Relaxed structures: ScPb2VO6

In ScPb2VO6, every V atom was replaced by P, Nb or Ta. Each began in the structure of ScPb2VO6, and the atoms and the lattice relaxed within its symmetry.

ScPb2VO6 (P4/mmm), unstable to distortion according to a learned potential, relaxed in r2SCAN (VASP):
{"group": "P4/mmm", "cell": {"a": 4.007, "c": 7.876}, "sites": [["O", "2e", 0, 0.5, 0.5], ["O", "2f", 0, 0.5, 0], ["O", "2h", 0.5, 0.5, 0.2727], ["Pb", "2g", 0, 0, 0.2375], ["Sc", "1c", 0.5, 0.5, 0], ["V", "1d", 0.5, 0.5, 0.5]]}

ScPb2PO6 (P4/mmm), unstable to distortion according to a learned potential, relaxed in r2SCAN (VASP):
{"group": "P4/mmm", "cell": {"a": 4.02, "c": 7.467}, "sites": [["O", "2e", 0, 0.5, 0.5], ["O", "2f", 0, 0.5, 0], ["O", "2h", 0.5, 0.5, 0.2932], ["P", "1d", 0.5, 0.5, 0.5], ["Pb", "2g", 0, 0, 0.2502], ["Sc", "1c", 0.5, 0.5, 0]]}

ScPb2PO6 (P4/mmm), unstable to distortion according to a learned potential, relaxed in PBEsol (VASP):
{"group": "P4/mmm", "cell": {"a": 3.995, "c": 7.45}, "sites": [["O", "2e", 0, 0.5, 0.5], ["O", "2f", 0, 0.5, 0], ["O", "2h", 0.5, 0.5, 0.2905], ["P", "1d", 0.5, 0.5, 0.5], ["Pb", "2g", 0, 0, 0.249], ["Sc", "1c", 0.5, 0.5, 0]]}

ScPb2TaO6 (P4/mmm), unstable to distortion according to a learned potential, relaxed in r2SCAN (VASP):
{"group": "P4/mmm", "cell": {"a": 4.056, "c": 8.197}, "sites": [["O", "2e", 0, 0.5, 0.5], ["O", "2f", 0, 0.5, 0], ["O", "2h", 0.5, 0.5, 0.2608], ["Pb", "2g", 0, 0, 0.2198], ["Sc", "1c", 0.5, 0.5, 0], ["Ta", "1d", 0.5, 0.5, 0.5]]}

ScPb2TaO6 (P4/mmm), held on the lattice of ScPb2VO6, relaxed in r2SCAN (VASP):
{"group": "P4/mmm", "cell": {"a": 4.008, "c": 7.876}, "sites": [["O", "2e", 0, 0.5, 0.5], ["O", "2f", 0, 0.5, 0], ["O", "2h", 0.5, 0.5, 0.2574], ["Pb", "2g", 0, 0, 0.2216], ["Sc", "1c", 0.5, 0.5, 0], ["Ta", "1d", 0.5, 0.5, 0.5]]}

ScPb2TaO6 (P4/mmm), held on the lattice of ScPb2VO6, relaxed in PBEsol (VASP):
{"group": "P4/mmm", "cell": {"a": 3.986, "c": 7.835}, "sites": [["O", "2e", 0, 0.5, 0.5], ["O", "2f", 0, 0.5, 0], ["O", "2h", 0.5, 0.5, 0.2564], ["Pb", "2g", 0, 0, 0.2216], ["Sc", "1c", 0.5, 0.5, 0], ["Ta", "1d", 0.5, 0.5, 0.5]]}
